Relaxed structures from a DFT study of interstitial B in HfO2 (Pca21)

They can include metastable forms and reference structures, such as a clean host or a free molecule. Learned potentials proposed many of the starting structures, and made any amorphous part.

A periodic cell (BHf32O64, charge +2, net moment 1 μB), relaxed in DD-RSH-CAM:
97
Lattice="10.4923 0 0 5.2462 -10.0601 0 5.2462 0 -10.1175" pbc="T T T"
Hf 10.615 -8.939 -10.078
Hf 18.548 -6.207 -10.093
Hf 15.926 -3.86 -10.112
Hf 10.616 -3.817 -10.097
Hf 13.293 -1.22 -10.09
Hf 13.223 -6.002 -10.02
Hf 8.026 -1.235 -10.036
Hf 16.078 -8.948 -9.929
O 6.689 -0.167 -8.857
O 14.591 -10.01 -8.79
O 19.822 -9.91 -8.828
O 17.142 -5.236 -8.845
O 11.876 -5.147 -8.815
O 9.284 -4.874 -8.841
O 14.512 -4.823 -8.85
O 11.998 -0.189 -8.791
O 11.24 -7.859 -8.368
O 8.594 -7.236 -8.32
O 13.824 -7.164 -8.313
O 5.969 -2.863 -8.329
O 11.204 -2.838 -8.328
O 8.577 -2.252 -8.327
O 13.832 -2.183 -8.287
O 16.482 -7.889 -8.225
Hf 12.96 -8.871 -7.578
Hf 10.314 -6.225 -7.562
Hf 15.547 -6.197 -7.555
Hf 7.687 -3.895 -7.558
Hf 5.095 -1.211 -7.554
Hf 18.239 -8.887 -7.494
Hf 12.931 -3.824 -7.53
Hf 10.328 -1.226 -7.514
O 9.089 -9.917 -6.295
O 14.3 -9.889 -6.295
O 6.441 -5.241 -6.299
O 11.683 -5.217 -6.304
O 9.062 -4.874 -6.306
O 14.313 -4.857 -6.313
O 6.453 -0.183 -6.32
O 11.687 -0.189 -6.319
O 12.373 -7.887 -5.806
O 9.744 -7.241 -5.806
O 14.993 -7.218 -5.792
O 7.122 -2.869 -5.784
O 12.355 -2.858 -5.778
O 4.508 -2.211 -5.78
O 9.736 -2.198 -5.759
O 7.151 -7.938 -5.699
Hf 15.832 -8.916 -5.08
Hf 13.277 -1.215 -5.058
Hf 10.655 -8.893 -5.047
Hf 8.014 -6.223 -5.036
Hf 13.257 -6.218 -5.045
Hf 5.398 -3.882 -5.044
Hf 10.625 -3.875 -5.037
Hf 8.003 -1.191 -5.038
O 11.826 -0.25 -3.852
O 9.235 -9.898 -3.779
O 14.486 -9.888 -3.771
O 6.63 -5.222 -3.766
O 11.871 -5.227 -3.79
O 9.254 -4.869 -3.785
O 14.492 -4.849 -3.788
O 6.623 -0.194 -3.779
O 5.917 -7.9 -3.256
O 11.198 -7.886 -3.27
O 8.57 -7.233 -3.269
O 13.808 -7.209 -3.242
O 5.945 -2.86 -3.249
O 11.176 -2.883 -3.234
O 3.319 -2.175 -3.242
O 8.552 -2.193 -3.241
Hf 7.591 -8.943 -2.74
Hf 10.321 -6.203 -2.574
Hf 5.099 -1.205 -2.55
Hf 12.926 -8.894 -2.502
Hf 5.041 -6.199 -2.521
Hf 7.687 -3.869 -2.513
Hf 12.922 -3.864 -2.525
Hf 10.287 -1.194 -2.515
O 11.675 -5.245 -1.26
O 9.079 -4.878 -1.251
O 3.824 -4.845 -1.255
O 1.19 -0.122 -1.305
O 14.294 -9.9 -1.234
O 8.982 -9.646 -1.215
O 6.438 -5.226 -1.222
O 6.437 -0.207 -1.237
O 9.686 -7.338 -0.787
O 7.398 -7.911 -0.699
O 12.409 -7.874 -0.709
O 4.599 -7.226 -0.725
O 1.91 -2.866 -0.723
O 7.143 -2.885 -0.714
O 9.78 -2.188 -0.716
O 4.515 -2.096 -0.745
B 8.728 -8.363 -0.587

A periodic cell (BHf32O64, charge +1), relaxed in DD-RSH-CAM:
97
Lattice="10.4923 0 0 5.2462 -10.0601 0 5.2462 0 -10.1175" pbc="T T T"
Hf 8.006 -1.167 -10.114
O 19.774 -9.842 -8.859
O 17.151 -5.195 -8.86
O 14.508 -4.94 -8.911
O 9.268 -4.818 -8.874
O 11.883 -0.18 -8.862
O 6.628 -0.109 -8.862
O 14.5 -9.835 -8.813
O 11.952 -5.4 -8.776
B 12.592 -6.779 -8.489
O 16.329 -7.863 -8.301
O 11.405 -7.691 -8.253
O 8.583 -7.21 -8.307
O 11.204 -2.923 -8.347
O 5.941 -2.838 -8.327
O 13.811 -2.175 -8.327
O 8.568 -2.138 -8.315
Hf 18.16 -8.887 -7.583
Hf 12.972 -3.866 -7.587
Hf 7.666 -3.819 -7.595
Hf 5.045 -1.172 -7.6
Hf 10.344 -1.207 -7.592
Hf 12.973 -9.023 -7.452
Hf 10.192 -6.121 -7.518
Hf 15.569 -6.144 -7.539
O 13.492 -6.903 -7.381
O 6.467 -0.205 -6.355
O 9.069 -9.865 -6.345
O 14.365 -9.912 -6.292
O 6.445 -5.189 -6.338
O 11.675 -5.196 -6.322
O 9.028 -4.845 -6.339
O 14.371 -4.74 -6.319
O 11.705 -0.188 -6.343
O 7.175 -7.901 -5.795
O 9.782 -7.195 -5.759
O 7.151 -2.853 -5.778
O 12.405 -2.845 -5.827
O 9.778 -2.194 -5.811
O 4.546 -2.131 -5.788
O 15.141 -7.134 -5.638
O 12.427 -8.067 -5.544
Hf 13.302 -6.264 -5.141
Hf 10.672 -3.848 -5.055
Hf 13.282 -1.183 -5.074
Hf 10.637 -8.897 -5.02
Hf 15.917 -8.891 -5.039
Hf 8.004 -6.206 -5.036
Hf 5.391 -3.836 -5.049
Hf 8.04 -1.199 -5.024
O 9.274 -4.854 -3.856
O 9.254 -9.888 -3.793
O 14.519 -9.891 -3.787
O 6.643 -5.202 -3.811
O 11.911 -5.236 -3.827
O 14.508 -4.861 -3.813
O 6.627 -0.223 -3.794
O 11.892 -0.205 -3.814
O 5.956 -7.905 -3.278
O 11.208 -2.869 -3.273
O 3.337 -2.189 -3.279
O 8.591 -2.176 -3.265
O 11.152 -7.931 -3.2
O 8.556 -7.171 -3.227
O 13.8 -7.2 -3.228
O 5.947 -2.848 -3.248
Hf 7.69 -8.912 -2.572
Hf 5.041 -6.225 -2.566
Hf 10.372 -6.171 -2.596
Hf 12.956 -3.876 -2.551
Hf 7.689 -3.83 -2.565
Hf 12.924 -8.883 -2.544
Hf 5.065 -1.168 -2.532
Hf 10.328 -1.191 -2.527
O 9.187 -4.72 -1.374
O 9.062 -9.886 -1.255
O 14.336 -9.857 -1.273
O 6.428 -5.167 -1.312
O 11.728 -5.235 -1.281
O 3.835 -4.847 -1.282
O 1.205 -0.206 -1.281
O 6.453 -0.192 -1.268
O 7.066 -7.907 -0.883
O 9.778 -7.213 -0.791
O 12.4 -7.905 -0.695
O 4.535 -7.194 -0.714
O 1.908 -2.856 -0.739
O 7.156 -2.859 -0.732
O 4.517 -2.172 -0.724
O 9.786 -2.139 -0.708
Hf 8.039 -6.243 -0.396
Hf 5.393 -8.912 -0.066
Hf 10.646 -8.884 -0.01
Hf 13.276 -6.202 -0.013
Hf 10.652 -3.873 -0.018
Hf 5.381 -3.823 -0.045
Hf 8.035 -1.17 -0.012

A periodic cell (BHf32O64, net moment 1 μB), relaxed in DD-RSH-CAM:
97
Lattice="10.4923 0 0 5.2462 -10.0601 0 5.2462 0 -10.1175" pbc="T T T"
Hf 10.662 -8.96 -10.058
Hf 18.554 -6.212 -10.089
Hf 15.916 -3.852 -10.092
Hf 10.64 -3.828 -10.115
Hf 13.261 -1.182 -10.073
Hf 15.92 -8.824 -10.024
Hf 13.348 -6.181 -10.001
Hf 7.968 -1.163 -10.024
O 14.606 -9.998 -8.795
O 19.759 -9.88 -8.82
O 11.897 -5.195 -8.844
O 17.16 -5.236 -8.842
O 9.297 -4.86 -8.841
O 14.523 -4.818 -8.83
O 6.506 -0.415 -8.755
O 11.938 -0.145 -8.849
O 11.207 -7.892 -8.348
O 8.582 -7.205 -8.292
O 11.217 -2.851 -8.34
O 8.571 -2.222 -8.302
O 13.807 -2.178 -8.286
O 16.435 -7.887 -8.232
O 5.912 -2.948 -8.239
O 13.812 -7.05 -8.087
Hf 12.958 -8.892 -7.724
Hf 10.331 -6.208 -7.572
Hf 7.693 -3.872 -7.56
Hf 12.944 -3.873 -7.561
Hf 18.215 -8.893 -7.547
Hf 15.584 -6.173 -7.528
Hf 5.057 -1.222 -7.527
Hf 10.349 -1.217 -7.54
O 9.078 -9.903 -6.277
O 14.32 -9.869 -6.333
O 6.483 -5.229 -6.285
O 11.7 -5.206 -6.314
O 9.092 -4.857 -6.309
O 14.34 -4.821 -6.286
O 6.46 -0.175 -6.302
O 11.707 -0.19 -6.341
O 12.386 -7.88 -5.783
O 9.775 -7.225 -5.806
O 7.147 -2.859 -5.771
O 12.376 -2.851 -5.792
O 9.768 -2.18 -5.761
O 7.173 -7.923 -5.731
O 15.056 -7.166 -5.717
O 4.529 -2.192 -5.71
Hf 15.855 -8.907 -5.097
Hf 8.019 -1.157 -5.066
Hf 10.69 -8.879 -5.048
Hf 8.05 -6.216 -5.046
Hf 13.282 -6.233 -5.045
Hf 5.417 -3.889 -5.035
Hf 10.652 -3.866 -5.03
Hf 13.277 -1.212 -5.045
O 11.852 -0.221 -3.855
O 14.504 -9.878 -3.788
O 6.671 -5.222 -3.769
O 11.909 -5.204 -3.789
O 9.283 -4.857 -3.774
O 14.535 -4.854 -3.757
O 6.652 -0.192 -3.777
O 9.269 -9.892 -3.712
O 5.933 -7.887 -3.311
O 8.611 -7.221 -3.288
O 5.956 -2.874 -3.253
O 8.557 -2.191 -3.256
O 11.207 -7.872 -3.249
O 13.809 -7.203 -3.22
O 11.195 -2.864 -3.237
O 3.319 -2.17 -3.231
Hf 7.628 -8.891 -2.733
Hf 12.92 -8.881 -2.493
Hf 5.076 -6.215 -2.497
Hf 10.34 -6.196 -2.502
Hf 7.709 -3.878 -2.498
Hf 12.94 -3.859 -2.499
Hf 5.117 -1.249 -2.548
Hf 10.273 -1.197 -2.52
O 11.723 -5.191 -1.263
O 1.166 -0.165 -1.321
O 6.319 -0.118 -1.262
O 14.257 -9.925 -1.25
O 6.439 -5.183 -1.242
O 3.838 -4.841 -1.238
O 9.077 -4.831 -1.237
O 8.83 -9.493 -1.03
O 7.161 -7.782 -0.965
O 7.104 -2.805 -0.755
O 4.483 -2.085 -0.75
O 12.412 -7.885 -0.686
O 4.554 -7.245 -0.715
O 9.883 -7.079 -0.658
O 1.891 -2.842 -0.694
O 9.764 -2.184 -0.702
B 7.944 -8.663 -0.147

A periodic cell (BHf32O64, charge -1), relaxed in DD-RSH-CAM:
97
Lattice="10.4923 0 0 5.2462 -10.0601 0 5.2462 0 -10.1175" pbc="T T T"
Hf 10.742 -8.976 -10.061
Hf 18.558 -6.226 -10.096
Hf 15.909 -3.861 -10.1
Hf 13.254 -1.162 -10.081
Hf 15.856 -8.802 -10.029
Hf 13.395 -6.304 -9.952
Hf 7.946 -1.106 -10.038
O 11.894 -5.216 -8.861
O 11.911 -0.152 -8.852
O 14.581 -10.007 -8.794
O 19.742 -9.875 -8.829
O 17.167 -5.242 -8.845
O 9.296 -4.861 -8.847
O 14.538 -4.838 -8.822
O 6.464 -0.46 -8.755
O 11.226 -7.894 -8.342
O 8.576 -7.201 -8.284
O 11.213 -2.868 -8.335
O 8.565 -2.22 -8.299
O 13.795 -2.188 -8.296
O 16.399 -7.886 -8.225
O 5.891 -2.971 -8.224
O 13.78 -6.997 -7.959
Hf 12.98 -8.879 -7.732
Hf 18.204 -8.899 -7.567
Hf 10.334 -6.204 -7.588
Hf 7.691 -3.863 -7.571
Hf 12.945 -3.901 -7.585
Hf 10.343 -1.226 -7.552
Hf 15.6 -6.156 -7.504
Hf 5.034 -1.227 -7.531
O 9.07 -9.899 -6.284
O 14.329 -9.858 -6.336
O 6.497 -5.222 -6.277
O 11.707 -5.212 -6.321
O 9.099 -4.854 -6.319
O 14.353 -4.797 -6.273
O 6.461 -0.17 -6.31
O 11.708 -0.194 -6.349
O 12.399 -7.889 -5.754
O 9.79 -7.219 -5.807
O 7.152 -2.854 -5.772
O 12.383 -2.852 -5.806
O 9.773 -2.174 -5.761
O 7.178 -7.917 -5.749
O 15.082 -7.147 -5.679
O 4.536 -2.182 -5.695
Hf 15.868 -8.907 -5.098
Hf 8.058 -6.216 -5.051
Hf 8.018 -1.15 -5.072
Hf 10.696 -8.877 -5.047
Hf 13.296 -6.232 -5.048
Hf 5.426 -3.882 -5.023
Hf 10.66 -3.863 -5.042
Hf 13.275 -1.211 -5.048
O 11.857 -0.212 -3.867
O 14.507 -9.879 -3.798
O 6.683 -5.221 -3.773
O 11.918 -5.197 -3.797
O 9.287 -4.852 -3.79
O 6.655 -0.19 -3.778
O 9.274 -9.89 -3.717
O 14.544 -4.853 -3.747
O 5.934 -7.891 -3.311
O 8.608 -7.222 -3.292
O 11.192 -2.862 -3.252
O 8.544 -2.195 -3.263
O 11.202 -7.87 -3.248
O 13.799 -7.199 -3.211
O 5.95 -2.865 -3.249
O 3.311 -2.167 -3.238
Hf 7.632 -8.894 -2.713
Hf 12.912 -8.878 -2.483
Hf 5.079 -6.223 -2.486
Hf 10.343 -6.177 -2.516
Hf 7.708 -3.89 -2.48
Hf 12.939 -3.85 -2.489
Hf 5.108 -1.243 -2.537
Hf 10.257 -1.204 -2.527
O 1.171 -0.203 -1.353
O 14.258 -9.934 -1.267
O 6.407 -5.155 -1.268
O 11.731 -5.185 -1.274
O 6.312 -0.113 -1.262
O 3.827 -4.843 -1.236
O 9.081 -4.832 -1.242
O 8.852 -9.5 -1.045
O 7.126 -7.794 -0.959
O 7.1 -2.795 -0.753
O 4.474 -2.092 -0.754
O 12.412 -7.896 -0.675
O 4.553 -7.246 -0.707
O 9.946 -7.032 -0.687
O 1.877 -2.835 -0.697
O 9.752 -2.19 -0.708
B 7.964 -8.655 -0.088
Hf 5.393 -3.834 -0.008

A periodic cell (BHf32O64, charge +2, net moment 1 μB), relaxed in HSE06:
97
Lattice="10.4923 0 0 5.2462 -10.0601 0 5.2462 0 -10.1175" pbc="T T T"
Hf 15.946 -8.893 -10.116
Hf 18.555 -6.194 -10.097
Hf 15.945 -3.839 -10.107
Hf 8.055 -1.159 -10.11
O 19.793 -9.831 -8.85
O 14.532 -4.897 -8.892
O 14.54 -9.856 -8.818
O 11.988 -5.441 -8.806
O 17.173 -5.204 -8.825
O 9.295 -4.813 -8.824
O 6.648 -0.168 -8.845
O 11.907 -0.196 -8.847
O 11.292 -7.77 -8.368
O 16.381 -7.874 -8.304
O 8.57 -7.209 -8.29
O 13.596 -7.181 -8.28
O 5.947 -2.854 -8.291
O 11.215 -2.938 -8.324
O 13.82 -2.153 -8.303
O 8.584 -2.136 -8.29
B 12.256 -6.73 -8.177
Hf 18.173 -8.885 -7.573
Hf 15.613 -6.153 -7.556
Hf 7.69 -3.816 -7.567
Hf 5.056 -1.168 -7.591
Hf 10.367 -1.211 -7.576
Hf 13.003 -9.097 -7.5
Hf 12.959 -3.796 -7.515
Hf 10.157 -6.143 -7.405
O 14.365 -9.931 -6.289
O 9.099 -9.841 -6.321
O 6.421 -5.194 -6.302
O 11.656 -5.096 -6.263
O 14.308 -4.853 -6.33
O 9.002 -4.826 -6.261
O 6.48 -0.221 -6.323
O 11.71 -0.168 -6.316
O 7.157 -7.864 -5.78
O 12.415 -7.928 -5.783
O 15.001 -7.222 -5.826
O 12.421 -2.79 -5.786
O 4.534 -2.155 -5.789
O 9.795 -2.182 -5.789
O 9.761 -7.192 -5.685
O 7.163 -2.857 -5.747
Hf 13.273 -6.213 -5.055
Hf 10.685 -8.895 -5.033
Hf 15.92 -8.868 -5.04
Hf 7.995 -6.198 -4.973
Hf 5.4 -3.823 -5.033
Hf 10.661 -3.809 -4.992
Hf 8.058 -1.205 -5.007
Hf 13.3 -1.13 -5.037
O 14.538 -9.86 -3.779
O 9.287 -9.836 -3.774
O 6.64 -5.185 -3.769
O 11.924 -5.209 -3.769
O 9.288 -4.83 -3.789
O 14.522 -4.834 -3.794
O 6.662 -0.183 -3.788
O 11.913 -0.168 -3.78
O 5.982 -7.86 -3.265
O 11.226 -7.88 -3.254
O 13.845 -7.194 -3.266
O 8.576 -7.141 -3.157
O 5.971 -2.829 -3.241
O 11.236 -2.841 -3.219
O 3.357 -2.151 -3.245
O 8.617 -2.161 -3.236
Hf 10.394 -6.173 -2.555
Hf 7.719 -8.868 -2.512
Hf 12.968 -8.874 -2.524
Hf 5.078 -6.194 -2.525
Hf 7.702 -3.818 -2.536
Hf 12.978 -3.84 -2.514
Hf 10.355 -1.152 -2.514
Hf 5.089 -1.145 -2.523
O 14.365 -9.852 -1.266
O 6.506 -5.203 -1.254
O 3.875 -4.825 -1.252
O 9.167 -4.766 -1.323
O 1.248 -0.174 -1.26
O 6.499 -0.192 -1.263
O 9.115 -9.855 -1.242
O 11.751 -5.215 -1.244
O 7.178 -7.866 -0.725
O 12.432 -7.889 -0.703
O 4.552 -7.193 -0.729
O 9.833 -7.182 -0.717
O 7.184 -2.866 -0.7
O 1.951 -2.848 -0.699
O 4.559 -2.162 -0.709
O 9.819 -2.138 -0.692
Hf 8.15 -6.145 -0.215
Hf 5.42 -8.89 -0.052
Hf 5.399 -3.827 -0.023
Hf 8.065 -1.162 -0.005

A periodic cell (BHf32O64, charge +2, net moment 1 μB), relaxed in DD-RSH-CAM:
97
Lattice="10.4923 0 0 5.2462 -10.0601 0 5.2462 0 -10.1175" pbc="T T T"
Hf 15.941 -8.887 -10.107
Hf 18.552 -6.195 -10.087
Hf 15.945 -3.836 -10.099
Hf 8.054 -1.162 -10.1
Hf 13.31 -1.165 -10.114
O 14.545 -4.908 -8.895
O 14.546 -9.864 -8.813
O 19.802 -9.845 -8.846
O 12.004 -5.443 -8.8
O 17.181 -5.193 -8.823
O 9.307 -4.826 -8.824
O 6.657 -0.155 -8.843
O 11.915 -0.184 -8.843
O 11.301 -7.755 -8.376
O 16.388 -7.862 -8.313
O 8.582 -7.219 -8.299
O 13.586 -7.183 -8.287
O 11.226 -2.928 -8.332
O 5.961 -2.84 -8.302
O 13.829 -2.163 -8.312
O 8.596 -2.149 -8.301
B 12.257 -6.728 -8.181
Hf 18.175 -8.879 -7.563
Hf 7.693 -3.817 -7.56
Hf 5.059 -1.17 -7.582
Hf 10.366 -1.211 -7.569
Hf 13.006 -9.094 -7.49
Hf 15.614 -6.154 -7.55
Hf 12.959 -3.793 -7.505
Hf 10.161 -6.146 -7.399
O 9.09 -9.852 -6.317
O 14.354 -9.945 -6.284
O 6.406 -5.183 -6.299
O 11.644 -5.077 -6.26
O 14.295 -4.864 -6.326
O 8.992 -4.845 -6.264
O 6.472 -0.209 -6.319
O 11.7 -0.156 -6.313
O 7.144 -7.854 -5.79
O 12.407 -7.927 -5.784
O 14.988 -7.233 -5.838
O 7.153 -2.847 -5.76
O 12.408 -2.776 -5.797
O 4.524 -2.166 -5.799
O 9.782 -2.194 -5.801
O 9.754 -7.203 -5.696
Hf 10.685 -8.892 -5.022
Hf 15.917 -8.863 -5.034
Hf 7.995 -6.205 -4.97
Hf 13.272 -6.22 -5.046
Hf 5.4 -3.819 -5.024
Hf 10.655 -3.806 -4.984
Hf 8.054 -1.209 -4.997
Hf 13.299 -1.132 -5.029
O 14.547 -9.872 -3.777
O 9.296 -9.848 -3.771
O 6.651 -5.176 -3.767
O 11.931 -5.199 -3.766
O 9.296 -4.843 -3.789
O 14.531 -4.843 -3.792
O 6.671 -0.174 -3.784
O 11.92 -0.157 -3.779
O 11.237 -7.871 -3.26
O 5.994 -7.846 -3.277
O 13.857 -7.206 -3.274
O 3.371 -2.163 -3.257
O 8.588 -7.154 -3.171
O 5.981 -2.817 -3.249
O 11.249 -2.83 -3.23
O 8.63 -2.174 -3.248
Hf 10.399 -6.175 -2.552
Hf 7.724 -8.869 -2.508
Hf 12.971 -8.873 -2.515
Hf 5.08 -6.196 -2.52
Hf 7.706 -3.814 -2.53
Hf 12.98 -3.839 -2.506
Hf 10.356 -1.154 -2.506
Hf 5.093 -1.144 -2.515
O 14.358 -9.862 -1.26
O 9.16 -4.777 -1.323
O 1.24 -0.164 -1.257
O 6.49 -0.18 -1.256
O 9.106 -9.866 -1.236
O 6.5 -5.192 -1.25
O 11.744 -5.204 -1.241
O 3.871 -4.834 -1.249
O 7.166 -7.856 -0.742
O 12.422 -7.879 -0.712
O 4.542 -7.202 -0.741
O 9.819 -7.189 -0.73
O 7.173 -2.853 -0.713
O 1.941 -2.836 -0.71
O 4.549 -2.17 -0.721
O 9.808 -2.15 -0.704
Hf 8.148 -6.148 -0.213
Hf 5.417 -8.888 -0.044
Hf 5.394 -3.822 -0.017
